Crystal record: In2AsO5 (P-1)

This crystal was modelled from In2PO5 (P-1) by replacing P by As.

Method
Structure relaxed by PBE in our DFT code. Also run on that structure: the hybrid HSE06 (our DFT code). Relaxed separately: the machine-learned potential MACE-MPA-0.

Computing times, on virtual CPUs of a shared Intel Xeon (Granite Rapids) server
Method | k-points | One run
PBE (our DFT code) | 5×4×4 | 2.3 min on 1 CPU
HSE06 (our DFT code) | 3×2×2 | 5.4 min on 1 CPU
MACE-MPA-0 | n/a | under 1 s on 1 CPU
One run is the wall time to compute the 16-atom cell from scratch, at fixed geometry with those k-points, plus any analysis of its bands, orbitals and charges, which differs between methods.

Structure
The crystal is triclinic (P-1). Its primitive cell in POSCAR format:
In2AsO5
1.0
5.4095 0.0232 0.0134
-0.6277 6.5538 0.0095
-2.3142 -2.3831 6.2726
O As In
10 2 4
Direct
0.4174 0.1938 0.628
0.5826 0.8062 0.372
0.8964 0.2721 0.4409
0.1036 0.7279 0.5591
0.2987 0.3319 0.2824
0.7013 0.6681 0.7176
0.0414 0.9217 0.2137
0.9586 0.0783 0.7863
0.2446 0.5156 0.9645
0.7554 0.4844 0.0355
0.1652 0.1808 0.4004
0.8348 0.8192 0.5996
0.5674 0.7842 0.0135
0.4326 0.2158 0.9865
0.1605 0.626 0.2601
0.8395 0.374 0.7399

Stability
At 0 K, PBE finds no imaginary vibration at the zone centre.

Properties
Property | PBE | HSE06 | MACE-MPA-0
Band gap (eV) | 1.60 | 2.54 | n/a
Formation energy (eV/atom) | −1.366 | n/a | −1.542
Volume per atom (Å³) | 13.93 | n/a | 13.92
Bulk modulus (GPa) | 74 | n/a | 82
Harmonic-mean electron mass (m_e) | 0.539 | n/a | n/a

In PBE the gap is indirect; the valence edge is mainly O p, In p and In s. Local-orbital LDA in the program SIESTA disagrees on the volume per atom, giving 12.88 Å³.